Relaxed structures: Zn6S3SeTe2

One point defect at a time was put into Zn6S3SeTe2: S vacancy (site 1 of 3); Zn vacancy (site 3 of 6); Zn vacancy (site 6 of 6). The perfect cell has 24 atoms. Its lattice was held, and the atoms relaxed.

Zn6S3SeTe2 (Cm), relaxed in r2SCAN:
{"group": "Cm", "cell": {"a": 20.847, "b": 4.025, "c": 6.95, "beta": 109.32}, "sites": [["S", "2a", 0.2129, 0.5, 0.3771], ["S", "2a", 0.3734, 0.5, 0.8667], ["S", "2a", 0.3734, 0, 0.3794], ["Se", "2a", 0.0385, 0.5, 0.8769], ["Te", "2a", 0.0411, 0, 0.3698], ["Te", "2a", 0.2119, 0, 0.8805], ["Zn", "2a", 0.1637, 0.5, 0.0206], ["Zn", "2a", 0.1742, 0, 0.4845], ["Zn", "2a", 0.3336, 0.5, 0.4966], ["Zn", "2a", 0.3443, 0, 0.0135], ["Zn", "2a", 0.4911, 0.5, 0.9764], ["Zn", "2a", 0.4926, 0, 0.5079]]}

Zn6S3SeTe2 (started in Cm), relaxed in PBEsol (doubtful: it relaxed to a cell whose proportions differ from the given one's by over 8%):
24
Lattice="-2.2937 3.9965 6.5125 2.2937 3.9966 -6.5125 -10.3508 -1.9983 -0.0103" pbc="T T T"
Zn -7.918 1.999 -6.368
S -5.732 1.998 -5.649
Zn -5.77 1.998 -3.24
Zn -2.499 3.996 -3.156
S -3.543 1.998 -2.461
S -6.86 3.997 -2.478
Te -0.005 3.997 -2.409
Zn -7.097 0 -0.097
Zn -3.339 1.998 -0.14
Zn -7.097 3.997 -0.097
Zn -3.339 5.995 -0.14
Zn -10.211 1.999 0.145
Te -4.659 0 0.775
Se -1.077 1.999 0.797
Te -4.659 3.996 0.775
Se -1.077 5.995 0.797
S -8.026 1.998 0.864
Zn -11.325 0 3.193
Zn -11.325 3.997 3.193
Zn -8.064 1.998 3.272
Zn -4.793 3.996 3.356
S -9.154 3.997 4.035
S -5.837 1.998 4.051
Te -2.299 3.997 4.104

A neutral S vacancy (site 1 of 3) in Zn6S3SeTe2 (Cm), 24-atom cell, relaxed in r2SCAN:
23
Lattice="-2.3078 4.0246 6.5562 2.3078 4.0246 -6.5562 -10.4234 -2.0123 -0.0136" pbc="T T T"
Zn -8.101 2.109 -6.346
S -5.835 2.02 -5.739
Zn -5.578 1.652 -3.48
Zn -2.492 4.008 -3.202
Zn -8.744 4.028 -2.748
S -3.537 1.997 -2.447
Te -0.025 4.037 -2.338
Zn -7.315 4.021 -0.7
Zn -3.394 5.994 -0.135
Zn -7.15 0 -0.013
Zn -3.315 2.052 -0.008
Zn -10.387 1.91 0.231
Te -4.885 4.02 0.618
Te -4.679 -0.006 0.767
S -8.132 2.011 0.809
Se -1.121 6.029 0.806
Se -1.108 2.015 1.177
Zn -7.913 2.383 3.06
Zn -11.499 4.037 3.204
Zn -4.78 4.03 3.259
S -5.865 2.017 4.044
S -9.246 4.032 4.042
Te -2.338 4.021 4.18

A neutral S vacancy (site 1 of 3) in Zn6S3SeTe2 (Cm), 24-atom cell, relaxed in PBEsol (doubtful: it relaxed to a cell whose proportions differ from the given one's by over 8%):
23
Lattice="-2.2937 3.9965 6.5125 2.2937 3.9966 -6.5125 -10.3508 -1.9983 -0.0103" pbc="T T T"
Zn -8.037 2.097 -6.306
Zn -5.542 1.647 -3.449
Zn -2.479 3.979 -3.174
Zn -8.662 4.004 -2.739
S -3.508 1.985 -2.415
Te -0.02 4.02 -2.328
Zn -7.277 3.997 -0.669
Zn -3.372 5.945 -0.133
Zn -7.098 0 -0.028
Zn -3.29 2.042 0.001
Zn -10.307 1.894 0.228
Te -4.865 3.99 0.621
Te -4.645 -0.008 0.766
S -8.063 2.008 0.792
S -8.074 5.991 0.802
Se -1.111 5.985 0.79
Se -1.095 2.002 1.185
Zn -7.87 2.358 3.045
Zn -11.426 4.01 3.179
Zn -4.761 4.001 3.244
S -5.827 1.999 4.024
S -9.195 4.005 4.018
Te -2.323 3.985 4.146

A neutral Zn vacancy (site 3 of 6) in Zn6S3SeTe2 (Cm), 24-atom cell, relaxed in r2SCAN:
23
Lattice="-2.3078 4.0246 6.5562 2.3078 4.0246 -6.5562 -10.4234 -2.0123 -0.0136" pbc="T T T"
Zn -7.927 2.02 -6.388
S -5.791 2.043 -5.659
Zn -5.853 2.071 -3.316
Zn -8.944 4.033 -3.333
Zn -2.522 4.021 -3.181
S -3.565 2.015 -2.476
S -6.845 4.024 -2.514
Te 0.02 4.033 -2.42
Zn -3.396 2.111 -0.143
Zn -3.373 5.939 -0.133
Zn -7.248 -0.007 0.003
Zn -10.173 2.02 0.185
Te -4.987 4.031 0.681
Te -4.692 -0.007 0.767
Se -1.107 2.038 0.787
Se -1.08 6.023 0.807
S -8.042 1.986 0.91
Zn -8.143 1.944 3.246
Zn -11.299 4.017 3.231
Zn -4.867 4.024 3.295
S -5.858 2.006 4.09
S -9.176 4.017 4.103
Te -2.334 4.016 4.102

A neutral Zn vacancy (site 3 of 6) in Zn6S3SeTe2 (Cm), 24-atom cell, relaxed in PBEsol (doubtful: it relaxed to a cell whose proportions differ from the given one's by over 8%):
23
Lattice="-2.2937 3.9965 6.5125 2.2937 3.9966 -6.5125 -10.3508 -1.9983 -0.0103" pbc="T T T"
Zn -7.867 2.007 -6.342
S -5.73 2.011 -5.623
Zn -5.811 2.062 -3.292
Zn -8.875 4.008 -3.305
Zn -2.506 3.992 -3.162
S -3.542 2.001 -2.459
S -6.792 3.997 -2.464
Te 0.019 4.007 -2.403
Zn -3.382 2.119 -0.136
Zn -3.359 5.874 -0.128
Zn -7.192 -0.01 0.006
Zn -10.086 2.007 0.191
Te -5.02 4.003 0.657
Te -4.651 -0.009 0.758
Se -1.098 2.029 0.781
Se -1.075 5.977 0.799
S -7.957 1.988 0.905
Zn -8.085 1.927 3.229
Zn -11.218 3.988 3.216
Zn -4.837 3.997 3.259
S -5.82 1.991 4.063
S -9.105 3.989 4.084
Te -2.326 3.987 4.073

A neutral Zn vacancy (site 6 of 6) in Zn6S3SeTe2 (Cm), 24-atom cell, relaxed in r2SCAN:
23
Lattice="-2.3078 4.0246 6.5562 2.3078 4.0246 -6.5562 -10.4234 -2.0123 -0.0136" pbc="T T T"
Zn -7.939 2.009 -6.459
S -5.764 2.002 -5.677
Zn -9.073 0.094 -3.317
Zn -9.058 3.932 -3.346
Zn -5.758 1.986 -3.214
Te -0.246 4.036 -2.563
S -3.563 1.986 -2.489
S -6.903 4.019 -2.496
S -6.927 0.008 -2.433
Zn -3.363 1.942 -0.221
Zn -3.368 6.103 -0.22
Zn -7.12 4.023 -0.097
Zn -7.077 0.001 -0.009
Zn -10.27 2.016 0.053
Se -1.069 2.012 0.761
Te -4.652 4.021 0.79
Se -1.073 6.039 0.78
S -8.096 2.022 0.852
Te -4.631 0.002 1.03
Zn -8.095 2.041 3.329
Zn -4.943 4.02 3.423
S -5.896 2.04 4.065
Te -2.331 4.016 4.072

A neutral Zn vacancy (site 6 of 6) in Zn6S3SeTe2 (Cm), 24-atom cell, relaxed in PBEsol (doubtful: it relaxed to a cell whose proportions differ from the given one's by over 8%):
23
Lattice="-2.2937 3.9965 6.5125 2.2937 3.9966 -6.5125 -10.3508 -1.9983 -0.0103" pbc="T T T"
Zn -7.877 1.996 -6.413
S -5.712 1.988 -5.635
Zn -9.013 0.105 -3.286
Zn -9.002 3.89 -3.315
Zn -5.712 1.973 -3.192
Te -0.286 4.006 -2.552
S -3.517 1.996 -2.488
S -6.853 3.988 -2.477
S -6.872 0.01 -2.412
Zn -3.349 1.909 -0.225
Zn -3.358 6.083 -0.222
Zn -7.064 3.994 -0.093
Zn -7.016 0.001 -0.006
Zn -10.195 2.004 0.048
S -8.034 2.008 0.85
Se -1.068 1.997 0.753
Te -4.609 3.992 0.789
Se -1.074 5.999 0.773
Te -4.6 0.004 1.07
Zn -8.039 2.026 3.306
Zn -4.916 3.99 3.406
S -5.841 2 4.024
Te -2.319 3.988 4.039
